Relaxed structures: Mg3CdTe4

In Mg3CdTe4, a fraction x of the Te atoms was replaced by S. Every composition used one cell of 8 atoms with 4 of these sites, and the atoms and the lattice relaxed.

Mg3CdTe4 (P-43m), relaxed in LDA (VASP):
{"group": "P-43m", "cell": {"a": 6.392}, "sites": [["Cd", "1a", 0, 0, 0], ["Mg", "3c", 0, 0.5, 0.5], ["Te", "4e", 0.2518, 0.2518, 0.2518]]}

Mg3CdTe4 (P-43m), relaxed in vdW-DF3-opt2 (Quantum ESPRESSO):
{"group": "P-43m", "cell": {"a": 6.487}, "sites": [["Cd", "1a", 0, 0, 0], ["Mg", "3c", 0, 0.5, 0.5], ["Te", "4e", 0.2532, 0.2532, 0.2532]]}

Mg3CdTe4 (P-43m), relaxed in rSCAN (GPAW):
{"group": "P-43m", "cell": {"a": 6.485}, "sites": [["Cd", "1a", 0, 0, 0], ["Mg", "3c", 0, 0.5, 0.5], ["Te", "4e", 0.2526, 0.2526, 0.2526]]}

Mg3CdTe3S (R3m), relaxed in vdW-DF3-opt2 (Quantum ESPRESSO):
{"group": "R3m", "cell": {"a": 8.91, "c": 10.852}, "sites": [["Cd", "3a", 0, 0, 0.0069], ["Mg", "9b", 0.0285, 0.5143, 0.9955], ["S", "3a", 0, 0, 0.2523], ["Te", "9b", 0.0097, 0.5048, 0.2514]]}

Mg3CdTe3S (R3m), relaxed in rSCAN (GPAW):
{"group": "R3m", "cell": {"a": 8.9, "c": 10.855}, "sites": [["Cd", "3a", 0, 0, 0.0081], ["Mg", "9b", 0.0278, 0.5139, 0.9952], ["S", "3a", 0, 0, 0.2525], ["Te", "9b", 0.0079, 0.504, 0.2512]]}

Mg3CdTe3S (R3m), relaxed in LDA (SIESTA):
{"group": "R3m", "cell": {"a": 8.826, "c": 10.716}, "sites": [["Cd", "3a", 0, 0, 0.0084], ["Mg", "9b", 0.0273, 0.5136, 0.9951], ["S", "3a", 0, 0, 0.25], ["Te", "9b", 0.0069, 0.5035, 0.2521]]}

Mg3CdTe2S2 (Cmm2), relaxed in LDA (VASP):
{"group": "Cmm2", "cell": {"a": 8.531, "b": 8.541, "c": 5.952}, "sites": [["Cd", "2a", 0, 0, 0.979], ["Mg", "2b", 0, 0.5, 0.9548], ["Mg", "4c", 0.25, 0.25, 0.5371], ["S", "4d", 0.248, 0.5, 0.7438], ["Te", "4e", 0, 0.2578, 0.2522]]}

Mg3CdTe2S2 (Cmm2), relaxed in vdW-DF3-opt2 (Quantum ESPRESSO):
{"group": "Cmm2", "cell": {"a": 8.644, "b": 8.662, "c": 6.048}, "sites": [["Cd", "2a", 0, 0, 0.0214], ["Mg", "2b", 0, 0.5, 0.044], ["Mg", "4c", 0.25, 0.25, 0.4639], ["S", "4e", 0, 0.2543, 0.2573], ["Te", "4d", 0.2416, 0.5, 0.7461]]}

Mg3CdTe2S2 (Cmm2), relaxed in rSCAN (GPAW):
{"group": "Cmm2", "cell": {"a": 8.632, "b": 8.653, "c": 6.044}, "sites": [["Cd", "2a", 0, 0, 0.0221], ["Mg", "2b", 0, 0.5, 0.0429], ["Mg", "4c", 0.25, 0.25, 0.464], ["S", "4e", 0, 0.254, 0.2566], ["Te", "4d", 0.2429, 0.5, 0.7469]]}

Mg3CdTeS3 (R3m), relaxed in vdW-DF3-opt2 (Quantum ESPRESSO):
{"group": "R3m", "cell": {"a": 8.37, "c": 10.186}, "sites": [["Cd", "3a", 0, 0, 0.9874], ["Mg", "9b", 0.1785, 0.3571, 0.3379], ["S", "9b", 0.0085, 0.5043, 0.2472], ["Te", "3a", 0, 0, 0.2571]]}

Mg3CdTeS3 (R3m), relaxed in rSCAN (GPAW):
{"group": "R3m", "cell": {"a": 8.358, "c": 10.174}, "sites": [["Cd", "3a", 0, 0, 0.9875], ["Mg", "9b", 0.1784, 0.3568, 0.338], ["S", "9b", 0.0078, 0.5039, 0.2475], ["Te", "3a", 0, 0, 0.2561]]}

Mg3CdTeS3 (R3m), relaxed in LDA (SIESTA):
{"group": "R3m", "cell": {"a": 8.283, "c": 10.116}, "sites": [["Cd", "3a", 0, 0, 0.9867], ["Mg", "9b", 0.1781, 0.3563, 0.3383], ["S", "9b", 0.0056, 0.5028, 0.2478], ["Te", "3a", 0, 0, 0.255]]}

Mg3CdS4 (P-43m), relaxed in LDA (VASP):
{"group": "P-43m", "cell": {"a": 5.641}, "sites": [["Cd", "1a", 0, 0, 0], ["Mg", "3c", 0, 0.5, 0.5], ["S", "4e", 0.2559, 0.2559, 0.2559]]}

Mg3CdS4 (P-43m), relaxed in vdW-DF3-opt2 (Quantum ESPRESSO):
{"group": "P-43m", "cell": {"a": 5.715}, "sites": [["Cd", "1a", 0, 0, 0], ["Mg", "3c", 0, 0.5, 0.5], ["S", "4e", 0.2572, 0.2572, 0.2572]]}

Mg3CdS4 (P-43m), relaxed in rSCAN (GPAW):
{"group": "P-43m", "cell": {"a": 5.706}, "sites": [["Cd", "1a", 0, 0, 0], ["Mg", "3c", 0, 0.5, 0.5], ["S", "4e", 0.2566, 0.2566, 0.2566]]}
